Relaxed structures: ScInN2

Biaxial strain was applied to ScInN2 in the (0001) plane. Positive strain is tensile. The atoms and the rest of the lattice relaxed, so that the only stress is the imposed one.

ScInN2 (P3m1), +1.2% biaxial strain in the (0001) plane, relaxed in PBE (VASP):
{"group": "P3m1", "cell": {"a": 3.608, "c": 5.476}, "sites": [["In", "1b", "1/3", "2/3", 0.4959], ["N", "1a", 0, 0, 0.3754], ["N", "1b", "1/3", "2/3", 0.8991], ["Sc", "1a", 0, 0, 0.9896]]}

ScInN2 (P3m1), +1.2% biaxial strain in the (0001) plane, relaxed in LDA (GPAW):
{"group": "P3m1", "cell": {"a": 3.541, "c": 5.269}, "sites": [["In", "1b", "1/3", "2/3", 0.492], ["N", "1a", 0, 0, 0.3799], ["N", "1b", "1/3", "2/3", 0.9017], ["Sc", "1a", 0, 0, 0.9864]]}

ScInN2 (P3m1), +2.4% biaxial strain in the (0001) plane, relaxed in PBE (VASP):
{"group": "P3m1", "cell": {"a": 3.651, "c": 5.382}, "sites": [["In", "1b", "1/3", "2/3", 0.4919], ["N", "1a", 0, 0, 0.379], ["N", "1b", "1/3", "2/3", 0.9029], ["Sc", "1a", 0, 0, 0.9862]]}

ScInN2 (P3m1), +2.4% biaxial strain in the (0001) plane, relaxed in LDA (GPAW):
{"group": "P3m1", "cell": {"a": 3.583, "c": 5.124}, "sites": [["In", "1b", "1/3", "2/3", 0.4846], ["N", "1a", 0, 0, 0.3868], ["N", "1b", "1/3", "2/3", 0.9081], ["Sc", "1a", 0, 0, 0.9804]]}

ScInN2 (P3m1), +3.6% biaxial strain in the (0001) plane, relaxed in PBE (VASP):
{"group": "P3m1", "cell": {"a": 3.694, "c": 5.254}, "sites": [["In", "1b", "1/3", "2/3", 0.4858], ["N", "1a", 0, 0, 0.3847], ["N", "1b", "1/3", "2/3", 0.9081], ["Sc", "1a", 0, 0, 0.9814]]}

ScInN2 (P3m1), +3.6% biaxial strain in the (0001) plane, other dimensions held, relaxed in PBE (VASP):
{"group": "P3m1", "cell": {"a": 3.694, "c": 5.558}, "sites": [["In", "1b", "1/3", "2/3", 0.4961], ["N", "1a", 0, 0, 0.3745], ["N", "1b", "1/3", "2/3", 0.8992], ["Sc", "1a", 0, 0, 0.9902]]}

ScInN2 (P3m1), +3.6% biaxial strain in the (0001) plane, other dimensions held, relaxed in LDA (GPAW):
{"group": "P3m1", "cell": {"a": 3.625, "c": 5.374}, "sites": [["In", "1b", "1/3", "2/3", 0.493], ["N", "1a", 0, 0, 0.3785], ["N", "1b", "1/3", "2/3", 0.9008], ["Sc", "1a", 0, 0, 0.9878]]}
